Relaxed structures: Zr3NbC2N2

Films of Zr3NbC2N2 with (11-20) faces were cut to different thicknesses. Each has the bulk's composition, and bare surfaces. Indices refer to the conventional cell of the ordered crystal (P-6m2). The in-plane lattice was held at the bulk's, and all atoms relaxed.

The (11-20) surface of Zr3NbC2N2 (P-6m2), 4.8 Å film, relaxed in r2SCAN:
24
Lattice="10.9342 0 0 0 5.5307 0 0 0 16.1717" pbc="T T F"
Zr 2.708 0.639 6.532
Zr 8.227 0.639 6.532
Zr 5.467 3.117 6.595
C 1.323 4.564 6.559
C 9.611 4.564 6.559
N 4.101 4.652 6.637
N 6.833 4.652 6.637
Nb 0 3.018 6.695
Nb 0 0.017 8.086
Zr 5.467 0.128 8.086
C 1.339 1.78 8.086
C 9.595 1.78 8.086
N 4.121 1.888 8.086
N 6.813 1.888 8.086
Zr 2.699 3.598 8.086
Zr 8.235 3.598 8.086
Nb 0 3.018 9.477
N 4.101 4.652 9.534
N 6.833 4.652 9.534
Zr 2.708 0.639 9.639
Zr 8.227 0.639 9.639
Zr 5.467 3.117 9.577
C 1.323 4.564 9.613
C 9.611 4.564 9.613

The (11-20) surface of Zr3NbC2N2 (P-6m2), 4.8 Å film, relaxed in PBEsol:
24
Lattice="10.8298 0 0 0 5.4934 0 0 0 16.1717" pbc="T T F"
Zr 2.673 0.664 6.544
Zr 8.156 0.664 6.544
Zr 5.415 3.083 6.602
C 1.286 4.538 6.552
C 9.544 4.538 6.552
N 4.051 4.62 6.64
N 6.779 4.62 6.64
Nb 0 2.951 6.694
Nb 0 0.008 8.086
Zr 5.415 0.129 8.086
C 1.325 1.764 8.086
C 9.505 1.764 8.086
N 4.074 1.871 8.086
N 6.755 1.871 8.086
Zr 2.667 3.58 8.086
Zr 8.163 3.58 8.086
Nb 0 2.951 9.478
N 4.051 4.62 9.531
N 6.779 4.62 9.531
Zr 2.673 0.664 9.628
Zr 8.156 0.664 9.628
Zr 5.415 3.083 9.57
C 1.286 4.538 9.62
C 9.544 4.538 9.62

The (11-20) surface of Zr3NbC2N2 (P-6m2), 4.8 Å film, relaxed in r2SCAN+D3(BJ):
24
Lattice="10.9039 0 0 0 5.5092 0 0 0 16.1717" pbc="T T F"
Zr 2.699 0.646 6.524
Zr 8.205 0.646 6.524
Zr 5.452 3.099 6.591
C 1.318 4.547 6.553
C 9.586 4.547 6.553
N 4.088 4.634 6.636
N 6.816 4.634 6.636
Nb 0 2.996 6.692
Nb 0 0.013 8.086
Zr 5.452 0.124 8.086
C 1.336 1.772 8.086
C 9.568 1.772 8.086
N 4.108 1.879 8.086
N 6.796 1.879 8.086
Zr 2.691 3.587 8.086
Zr 8.213 3.587 8.086
Nb 0 2.996 9.479
N 4.088 4.634 9.536
N 6.816 4.634 9.536
Zr 2.699 0.646 9.647
Zr 8.205 0.646 9.647
Zr 5.452 3.099 9.58
C 1.318 4.547 9.619
C 9.586 4.547 9.619

The (11-20) surface of Zr3NbC2N2 (P-6m2), 6.3 Å film, relaxed in r2SCAN:
32
Lattice="10.9342 0 0 0 5.5307 0 0 0 17.7576" pbc="T T F"
Zr 2.693 0.628 6.458
Zr 8.242 0.628 6.458
Zr 5.467 3.091 6.614
C 1.31 4.574 6.614
C 9.624 4.574 6.614
Nb 0 2.966 6.689
N 4.084 4.672 6.738
N 6.85 4.672 6.738
N 4.112 1.881 7.902
N 6.822 1.881 7.902
C 1.335 1.802 7.976
C 9.599 1.802 7.976
Nb 0 0.036 8.08
Zr 5.467 0.122 8.097
Zr 2.658 3.614 8.093
Zr 8.277 3.614 8.093
Zr 2.658 0.849 9.664
Zr 8.277 0.849 9.664
Nb 0 2.801 9.678
Zr 5.467 2.887 9.66
C 1.335 4.568 9.782
C 9.599 4.568 9.782
N 4.112 4.647 9.855
N 6.822 4.647 9.855
N 4.084 1.906 11.02
N 6.85 1.906 11.02
Nb 0 0.201 11.069
Zr 5.467 0.326 11.144
C 1.31 1.809 11.144
C 9.624 1.809 11.144
Zr 2.693 3.394 11.299
Zr 8.242 3.394 11.299

The (11-20) surface of Zr3NbC2N2 (P-6m2), 6.3 Å film, relaxed in PBEsol:
32
Lattice="10.8298 0 0 0 5.4934 0 0 0 17.7576" pbc="T T F"
Zr 2.658 0.656 6.511
Zr 8.172 0.656 6.511
Nb 0 2.901 6.647
Zr 5.415 3.075 6.611
C 1.246 4.548 6.587
C 9.584 4.548 6.587
N 4.037 4.633 6.735
N 6.793 4.633 6.735
N 4.068 1.868 7.927
N 6.762 1.868 7.927
C 1.307 1.785 8.007
C 9.523 1.785 8.007
Nb 0 0.025 8.111
Zr 5.415 0.114 8.112
Zr 2.617 3.595 8.091
Zr 8.213 3.595 8.091
Nb 0 2.772 9.646
Zr 5.415 2.861 9.646
Zr 2.617 0.848 9.667
Zr 8.213 0.848 9.667
C 1.307 4.531 9.751
C 9.523 4.531 9.751
N 4.068 4.614 9.831
N 6.762 4.614 9.831
N 4.037 1.887 11.022
N 6.793 1.887 11.022
Nb 0 0.154 11.111
Zr 5.415 0.328 11.147
C 1.246 1.801 11.171
C 9.584 1.801 11.171
Zr 2.658 3.403 11.247
Zr 8.172 3.403 11.247

The (11-20) surface of Zr3NbC2N2 (P-6m2), 6.3 Å film, relaxed in r2SCAN+D3(BJ):
32
Lattice="10.9039 0 0 0 5.5092 0 0 0 17.7576" pbc="T T F"
Zr 2.683 0.633 6.455
Zr 8.221 0.633 6.455
Zr 5.452 3.076 6.611
C 1.303 4.556 6.607
C 9.6 4.556 6.607
Nb 0 2.946 6.68
N 4.072 4.655 6.735
N 6.832 4.655 6.735
N 4.1 1.874 7.909
N 6.804 1.874 7.909
C 1.33 1.794 7.98
C 9.573 1.794 7.98
Nb 0 0.032 8.083
Zr 5.452 0.118 8.101
Zr 2.649 3.603 8.095
Zr 8.255 3.603 8.095
Zr 2.649 0.848 9.663
Zr 8.255 0.848 9.663
Nb 0 2.787 9.675
Zr 5.452 2.872 9.657
C 1.33 4.549 9.777
C 9.573 4.549 9.777
N 4.1 4.629 9.848
N 6.804 4.629 9.848
N 4.072 1.9 11.023
N 6.832 1.9 11.023
Nb 0 0.192 11.077
Zr 5.452 0.321 11.146
C 1.303 1.801 11.151
C 9.6 1.801 11.151
Zr 2.683 3.388 11.303
Zr 8.221 3.388 11.303

The (11-20) surface of Zr3NbC2N2 (P-6m2), 7.9 Å film, relaxed in r2SCAN:
40
Lattice="10.9342 0 0 0 5.5307 0 0 0 19.3435" pbc="T T F"
Zr 2.697 0.64 6.473
Zr 8.237 0.64 6.473
Zr 5.467 3.066 6.621
C 1.317 4.579 6.583
C 9.617 4.579 6.583
Nb 0 2.987 6.653
N 4.09 4.652 6.676
N 6.845 4.652 6.676
C 1.318 1.82 8.003
C 9.616 1.82 8.003
N 4.11 1.855 7.987
N 6.825 1.855 7.987
Nb 0 0.011 8.084
Zr 5.467 0.06 8.073
Zr 2.663 3.632 8.07
Zr 8.271 3.632 8.07
Zr 2.643 0.887 9.672
Zr 8.291 0.887 9.672
Nb 0 2.802 9.672
Zr 5.467 2.883 9.672
C 1.312 4.594 9.672
C 9.622 4.594 9.672
N 4.11 4.659 9.672
N 6.824 4.659 9.672
Nb 0 0.011 11.259
Zr 5.467 0.06 11.27
C 1.318 1.82 11.341
C 9.616 1.82 11.341
Zr 2.663 3.632 11.273
Zr 8.271 3.632 11.273
N 4.11 1.855 11.357
N 6.825 1.855 11.357
Nb 0 2.987 12.691
Zr 5.467 3.066 12.723
N 4.09 4.652 12.668
N 6.845 4.652 12.668
C 1.317 4.579 12.761
C 9.617 4.579 12.761
Zr 2.697 0.64 12.871
Zr 8.237 0.64 12.871

The (11-20) surface of Zr3NbC2N2 (P-6m2), 7.9 Å film, relaxed in PBEsol:
40
Lattice="10.8298 0 0 0 5.4934 0 0 0 19.3435" pbc="T T F"
Zr 2.672 0.664 6.525
Zr 8.158 0.664 6.525
Nb 0 2.938 6.645
Zr 5.415 3.036 6.617
C 1.264 4.568 6.586
C 9.566 4.568 6.586
N 4.047 4.608 6.678
N 6.782 4.608 6.678
C 1.296 1.811 8.026
N 4.069 1.836 8.006
N 6.76 1.836 8.006
C 9.534 1.811 8.026
Nb 0 0.019 8.114
Zr 5.415 0.048 8.088
Zr 2.637 3.612 8.078
Zr 8.193 3.612 8.078
Zr 2.628 0.886 9.672
Zr 8.202 0.886 9.672
Nb 0 2.775 9.672
Zr 5.415 2.831 9.672
C 1.303 4.556 9.672
N 4.068 4.618 9.672
N 6.762 4.618 9.672
C 9.527 4.556 9.672
Nb 0 0.019 11.229
Zr 5.415 0.048 11.255
C 1.296 1.811 11.317
N 4.069 1.836 11.337
N 6.76 1.836 11.337
C 9.534 1.811 11.317
Zr 2.637 3.612 11.265
Zr 8.193 3.612 11.265
Nb 0 2.938 12.699
Zr 5.415 3.036 12.727
N 4.047 4.608 12.665
N 6.782 4.608 12.665
Zr 2.672 0.664 12.818
Zr 8.158 0.664 12.818
C 1.264 4.568 12.758
C 9.566 4.568 12.758

The (11-20) surface of Zr3NbC2N2 (P-6m2), 7.9 Å film, relaxed in r2SCAN+D3(BJ):
40
Lattice="10.9039 0 0 0 5.5092 0 0 0 19.3435" pbc="T T F"
Zr 2.689 0.645 6.473
Zr 8.215 0.645 6.473
Zr 5.452 3.049 6.62
C 1.313 4.563 6.581
C 9.591 4.563 6.581
Nb 0 2.97 6.652
N 4.078 4.633 6.675
N 6.826 4.633 6.675
C 1.315 1.813 8.006
N 4.098 1.847 7.993
N 6.806 1.847 7.993
C 9.589 1.813 8.006
Nb 0 0.01 8.088
Zr 5.452 0.058 8.077
Zr 2.657 3.62 8.073
Zr 8.247 3.62 8.073
Zr 2.638 0.885 9.672
Zr 8.266 0.885 9.672
Nb 0 2.788 9.672
Zr 5.452 2.866 9.672
C 1.308 4.575 9.672
N 4.098 4.639 9.672
N 6.806 4.639 9.672
C 9.596 4.575 9.672
Nb 0 0.01 11.256
Zr 5.452 0.058 11.267
C 1.315 1.813 11.337
C 9.589 1.813 11.337
Zr 2.657 3.62 11.27
Zr 8.247 3.62 11.27
N 4.098 1.847 11.351
N 6.806 1.847 11.351
Nb 0 2.97 12.692
Zr 5.452 3.049 12.723
N 4.078 4.633 12.668
N 6.826 4.633 12.668
C 1.313 4.563 12.762
C 9.591 4.563 12.762
Zr 2.689 0.645 12.87
Zr 8.215 0.645 12.87
